Computed properties of Na2CaBr4 (C2/m)

This crystal was modelled from Li2CaBr4 (C2/m) by replacing Li by Na.

GPAW relaxed the cell in PBEsol, with GPAW's PBE PAW data sets, plane waves to 500 eV, Gaussian smearing of 0.02 eV. That geometry also served for the hybrid HSE06 (VASP). A copy was also relaxed with the machine-learned potential PET-OMat-S and r2SCAN (GPAW).

Computing times, on virtual CPUs of a shared Intel Xeon server
Method | k-points | One run
PBEsol (GPAW) | 7×7×4 | 3.4 min on 2 CPUs
r2SCAN (GPAW) | 7×7×4 | 6.3 min on 8 CPUs
r2SCANh (VASP) | 4×4×2 | not given
HSE06 (VASP) | 4×4×2 | not given
HSE06+BSE (VASP) | 6×6×4 | not given
PET-OMat-S | n/a | under 1 s on 1 CPU
One run is the wall time to compute the 7-atom cell from scratch, at fixed geometry with those k-points, plus any analysis of its bands, orbitals and charges, which differs between methods. The time of a method with +BSE in its name includes its semilocal bands and screening, but not the run whose gap it borrows.

The formation energy's elemental references include the Br2 molecule.

Band gap (eV): PBEsol gives 4.12, HSE06 gives 5.47, r2SCAN gives 4.94
Formation energy (eV/atom): PBEsol gives −1.880, PET-OMat-S gives −1.884
Volume per atom (Å³): PBEsol gives 29.78, PET-OMat-S gives 31.67, r2SCAN gives 30.37
Bulk modulus (GPa): PBEsol gives 17, PET-OMat-S gives 15
Harmonic-mean electron mass (m_e): PBEsol gives 0.334
Shear modulus (GPa): PBEsol gives 7, PET-OMat-S gives 6
Debye temperature from elasticity (K): PBEsol gives 155, PET-OMat-S gives 146

In PBEsol the gap is nearly direct; the valence edge is mainly Br p; the conduction edge is mainly Br s and Na s. Excitons were added by the Bethe-Salpeter equation (HSE06+BSE, in VASP), on PBEsol bands moved rigidly to the gap of HSE06. In tests, such excitons' binding energies lay up to 35% above those of published calculations. The ions are held still. In a polar crystal their screening weakens the real binding, at times severalfold if it is well under 1 eV. The equation's k-mesh and limited bands can put its refractive index 5% off, or 10% near the absorption edge. HSE06's gap is often 1 to 3 eV too narrow in a wide-gap crystal, and about 1 eV in a thin film, which puts the excitons too low by as much, and an index up to 15% too high. In HSE06+BSE, the lowest direct exciton's binding energy is 0.68 eV, the lowest bright exciton's energy is 4.84 eV and the mean refractive index at 589 nm is 1.89. The binding energy counts from the smallest direct gap, and that exciton is bright.

At 0 K, PBEsol finds no imaginary vibration at the zone centre.

{"space_group": "C2/m (No. 12)", "abc_angstrom": [14.768, 4.233, 7.42], "angles": [90, 116, 90], "sites": [["Na", "4i", 0.2864, 0, 0.3099], ["Ca", "2a", 0, 0, 0], ["Br", "4i", 0.116, 0, 0.4192], ["Br", "4i", 0.3652, 0, 0.0067]]}

Na has 6 Br at 2.84 to 3.23 Å; Ca has 6 Br at 2.82 to 2.92 Å.